Relaxed structures: CdTe

In CdTe, one Cd atom in 12 was replaced by Al, V or Hg. All runs used one cell of 24 atoms, in which the atoms and the lattice relaxed.

CdTe (P3121), relaxed in r2SCAN:
{"group": "P3_121", "cell": {"a": 4.56, "c": 10.477}, "sites": [["Cd", "3a", 0, 0.4983, "2/3"], ["Te", "3b", 0, 0.4993, "1/6"]]}

CdTe (P3121), relaxed in r2SCAN+D3(BJ):
{"group": "P3_121", "cell": {"a": 4.524, "c": 10.43}, "sites": [["Cd", "3a", 0, 0.498, "2/3"], ["Te", "3b", 0, 0.499, "1/6"]]}

Al substituting for Cd in CdTe (P3121), 1 in 12, relaxed in r2SCAN:
24
Lattice="4.5826 -7.7787 0 4.5826 7.7787 0 0 0.0001 10.5465" pbc="T T T"
Cd 5.696 -5.862 0.021
Cd 3.471 -1.914 0.021
Cd 5.726 1.942 0.002
Cd 3.443 5.845 0.002
Te 5.757 -1.976 1.752
Te 1.155 -1.819 1.84
Te 3.429 1.817 1.84
Te 7.992 1.972 1.752
Cd 4.58 -3.89 3.522
Al 2.291 0 3.515
Cd 6.869 0 3.515
Cd 4.58 3.89 3.509
Te 3.429 -1.817 5.191
Te 1.155 1.819 5.191
Te 7.992 -1.972 5.279
Te 5.757 1.976 5.279
Cd 3.443 -5.844 7.029
Cd 5.726 -1.942 7.029
Cd 3.471 1.914 7.01
Cd 5.696 5.862 7.01
Te 4.581 -3.89 8.757
Te 2.291 0 8.789
Te 6.871 0 8.789
Te 4.581 3.89 8.82

Al substituting for Cd in CdTe (P3121), 1 in 12, relaxed in PBEsol:
24
Lattice="4.5351 -7.7172 -0.0001 4.5351 7.7172 0.0001 0 0.0003 10.3612" pbc="T T T"
Cd 5.646 -5.816 0.028
Cd 3.428 -1.893 0.027
Te 5.692 -1.956 1.727
Te 7.916 1.951 1.727
Te 1.132 -1.819 1.79
Te 3.406 1.815 1.79
Cd 4.53 3.859 3.441
Cd 4.53 -3.859 3.466
Al 2.265 0 3.454
Cd 6.796 0 3.454
Te 3.406 -1.815 5.118
Te 1.132 1.819 5.118
Te 7.916 -1.951 5.18
Te 5.692 1.957 5.181
Cd 3.402 -5.788 6.911
Cd 5.675 -1.94 6.912
Cd 3.428 1.894 6.881
Cd 5.646 5.816 6.88
Te 4.532 -3.859 8.626
Te 2.264 0 8.634
Te 6.799 0 8.634
Te 4.532 3.86 8.643
Cd 5.675 1.941 10.357
Cd 3.402 5.788 10.357

Al substituting for Cd in CdTe (P3121), 1 in 12, relaxed in r2SCAN+D3(BJ):
24
Lattice="4.5439 -7.7149 0 4.5439 7.7149 0 0 0.0001 10.5078" pbc="T T T"
Cd 5.653 -5.808 0.023
Cd 3.437 -1.901 0.022
Cd 5.677 1.925 0.002
Cd 3.413 5.792 0.003
Te 5.707 -1.96 1.746
Te 7.925 1.959 1.747
Te 1.141 -1.804 1.831
Te 3.404 1.803 1.83
Cd 4.543 -3.857 3.515
Al 2.271 0 3.503
Cd 6.814 0 3.503
Cd 4.543 3.857 3.491
Te 3.404 -1.803 5.175
Te 1.141 1.804 5.174
Te 7.925 -1.959 5.258
Te 5.707 1.96 5.259
Cd 3.413 -5.792 7.002
Cd 5.677 -1.925 7.003
Cd 3.437 1.902 6.984
Cd 5.653 5.808 6.982
Te 4.543 -3.857 8.729
Te 2.268 0 8.756
Te 6.816 0 8.756
Te 4.543 3.858 8.784

V substituting for Cd in CdTe (P3121), 1 in 12, spin-polarized, relaxed in r2SCAN:
24
Lattice="4.4587 -7.838 -0.157 4.4587 7.838 0.157 0 0.2057 10.4875" pbc="T T T"
Cd 3.494 -1.856 -0.023
Cd 5.62 1.829 0.23
Te 3.587 -6.02 1.726
Te 1.203 -2.068 1.691
Te 5.696 -2.042 1.731
Te 3.267 1.719 1.966
Cd 4.174 -3.803 3.482
V 1.286 0.069 3.496
Cd 6.297 0.069 3.496
Cd 4.174 3.94 3.51
Te 3.267 -1.582 5.026
Te 1.203 2.205 5.301
Te 5.696 2.179 5.26
Te 3.587 6.157 5.266
Cd 5.62 -1.692 6.761
Cd 3.512 -5.778 6.934
Cd 1.332 -2.022 7.045
Cd 3.494 1.993 7.015
Te 4.479 -3.62 8.589
Te 2.193 0.171 8.74
Te 6.668 0.171 8.74
Te 4.479 3.963 8.89
Cd 1.332 2.365 10.434
Cd 3.512 6.12 10.545

V substituting for Cd in CdTe (P3121), 1 in 12, spin-polarized, relaxed in PBEsol:
24
Lattice="4.3617 -7.7071 -0.2013 4.3617 7.7071 0.2013 0 0.2652 10.2996" pbc="T T T"
Cd 3.488 -1.7 0.013
Cd 5.512 1.746 0.356
Te 3.622 -5.943 1.631
Te 5.643 -2.061 1.738
Te 1.196 -2.039 1.692
Te 3.117 1.615 1.998
Cd 3.899 -3.717 3.398
V 1.149 0.088 3.433
Cd 6.179 0.088 3.433
Cd 3.899 3.894 3.469
Te 3.117 -1.438 4.869
Te 5.643 2.238 5.128
Te 1.196 2.216 5.175
Te 3.622 6.12 5.236
Cd 5.512 -1.569 6.51
Cd 3.505 -5.7 6.812
Cd 3.488 1.877 6.853
Cd 1.428 -2.13 7.009
Te 4.295 -3.404 8.335
Te 2.056 0.221 8.583
Te 6.44 0.221 8.583
Te 4.295 3.846 8.831
Cd 1.428 2.572 10.157
Cd 3.505 6.142 10.353

V substituting for Cd in CdTe (P3121), 1 in 12, spin-polarized, relaxed in r2SCAN+D3(BJ):
24
Lattice="4.4071 -7.7521 -0.1717 4.4071 7.7521 0.1717 0 0.2241 10.4319" pbc="T T T"
Cd 3.488 -1.792 -0.015
Cd 5.587 1.848 0.241
Te 3.57 -5.989 1.703
Te 1.219 -2.08 1.702
Te 5.663 -2.064 1.734
Te 3.241 1.664 1.966
Cd 4.011 -3.761 3.446
V 1.245 0.075 3.477
Cd 6.132 0.075 3.477
Cd 4.011 3.911 3.508
Te 3.241 -1.514 4.989
Te 5.663 2.214 5.221
Te 1.219 2.229 5.253
Te 3.57 6.138 5.251
Cd 5.587 -1.699 6.713
Cd 3.517 -5.751 6.881
Cd 1.35 -2.035 7.011
Cd 3.488 1.941 6.97
Te 4.389 -3.556 8.525
Te 2.134 0.187 8.693
Te 6.562 0.187 8.693
Te 4.389 3.929 8.861
Cd 1.35 2.408 10.376
Cd 3.517 6.125 10.505

Hg substituting for Cd in CdTe (P3121), 1 in 12, relaxed in r2SCAN:
24
Lattice="4.5637 -7.9003 0.0063 4.5637 7.9003 -0.0063 0 -0.0082 10.4725" pbc="T T T"
Cd 7.989 -1.965 0.002
Cd 1.152 1.992 0.002
Cd 5.715 1.987 0.001
Te 3.43 -5.938 1.749
Te 5.708 -1.979 1.746
Te 3.429 1.974 1.741
Te 5.713 5.899 1.735
Cd 4.542 -3.951 3.484
Hg 2.22 -0.003 3.491
Cd 6.831 -0.003 3.491
Cd 4.542 3.945 3.498
Te 5.713 -5.904 5.247
Te 3.429 -1.979 5.24
Te 5.708 1.974 5.236
Te 3.43 5.933 5.233
Cd 1.152 -1.997 6.98
Cd 5.715 -1.992 6.98
Cd 3.439 1.947 6.985
Cd 7.989 1.959 6.979
Te 4.564 -3.958 8.727
Te 2.273 -0.007 8.727
Te 6.843 -0.007 8.727
Te 4.564 3.944 8.727
Cd 3.439 -1.96 10.469

Hg substituting for Cd in CdTe (P3121), 1 in 12, relaxed in r2SCAN+D3(BJ):
24
Lattice="4.53 -7.8407 0.014 4.53 7.8407 -0.014 0 -0.0184 10.418" pbc="T T T"
Cd 7.943 -1.928 0.005
Cd 1.164 2.009 0.004
Cd 5.686 1.992 0.001
Te 3.414 -5.908 1.746
Te 5.674 -1.98 1.739
Te 3.415 1.934 1.732
Te 5.684 5.831 1.717
Cd 4.471 -3.921 3.472
Hg 2.12 -0.006 3.473
Cd 6.754 -0.006 3.473
Cd 4.471 3.908 3.474
Te 5.684 -5.843 5.229
Te 3.415 -1.947 5.214
Te 5.674 1.968 5.206
Te 3.414 5.896 5.2
Cd 1.164 -2.022 6.941
Cd 5.686 -2.005 6.944
Cd 7.943 1.916 6.941
Cd 3.436 1.893 6.953
Te 4.524 -3.937 8.685
Te 2.239 -0.015 8.682
Te 6.785 -0.015 8.682
Te 4.524 3.906 8.679
Cd 3.436 -1.924 10.41
